Orthorhombic La2YHf from first principles

La2YHf was derived from La2YSc (Pmmm) by replacing Sc by Hf.

Our DFT code relaxed the cell in r2SCAN, with our DFT code's soft PAW datasets, plane waves to 500 eV, Gaussian smearing of 0.1 eV. A copy was also relaxed with PBEsol (our DFT code).

Computing times, on virtual CPUs of a shared AMD EPYC server
Method | k-points | One run
r2SCAN (our DFT code) | 10×8×5 | 50 s on 1 CPU
r2SCAN (VASP) | 10×8×5 | not given
PBEsol (our DFT code) | 10×8×5 | 31 s on 1 CPU
r2SCAN+SOC (our DFT code) | 10×8×5 | 66 s on 2 CPUs
MS0 (VASP) | 10×8×5 | not given
HSE06 (VASP) | 8×8×4 | not given
One run is the wall time to compute the 4-atom cell from scratch, at fixed geometry with those k-points, plus any analysis of its bands, orbitals and charges, which differs between methods. HSE06 (VASP) takes its exact exchange from every second k-point along each axis.

The plasma energy is the unscreened one, from the bands' slopes on the Fermi surface, which was sampled on a fine grid of its own, and not on the k-mesh. It is not the plasmon's energy, which is shifted by transitions between bands. Among metals that have been measured, Drude fits to optical data mostly come within 10% of such values for simple and noble metals. They are up to about 40% lower for transition metals and their compounds, and lower still for strongly correlated ones. The mean over directions is a root mean square. Spin-orbit coupling can matter with Hf: in tests on metals with 5d elements, it lowered the plasma energy by 5% typically and 17% at most. The product ρλ of resistivity and mean free path follows from the Fermi surface alone, which was sampled on a fine grid of its own, and not on the k-mesh. It assumes one mean free path λ for all electrons, and gives neither ρ nor λ by itself. The smaller it is, the less resistivity a thin film's or wire's surfaces add. As a guide to real films it is rough: among metals that have been measured, fits to resistivity against thickness match it for some, and are larger for most, at times tenfold. The mean over directions is a harmonic one. Spin-orbit coupling can matter with Hf: in tests on W and Pt, it raised ρλ by 10 to 25%.

The crystal is orthorhombic (Pmmm). Its primitive cell in extended XYZ format, in Å:
4
Lattice="3.5903 0 0 0 4.7911 0 0 0 7.2971" pbc="T T T"
Hf 1.795 2.396 3.649
Y 1.795 2.396 0
La 0 0 1.986
La 0 0 5.311

Formation energy (eV/atom): r2SCAN gives 0.191, PBEsol gives 0.159
Volume per atom (Å³): r2SCAN gives 31.38, PBEsol gives 29.32
Drude plasma energy (mean over directions), in eV: r2SCAN gives 3.69, PBEsol gives 4.25
Resistivity times mean free path, ρλ (mean over directions), in 10⁻¹⁶ Ω m²: r2SCAN gives 14.8, PBEsol gives 11.8

It has no band gap in r2SCAN, and the states at the Fermi level are mainly La d, Y d and Hf d. It has none in HSE06 either. The hybrid HSE06 in our DFT code has no result, as it relaxes the parent to another structure. The machine-learned potential PET-OMAD-S has no result, as it relaxes the parent to another structure.

In r2SCAN it is unstable against its elements.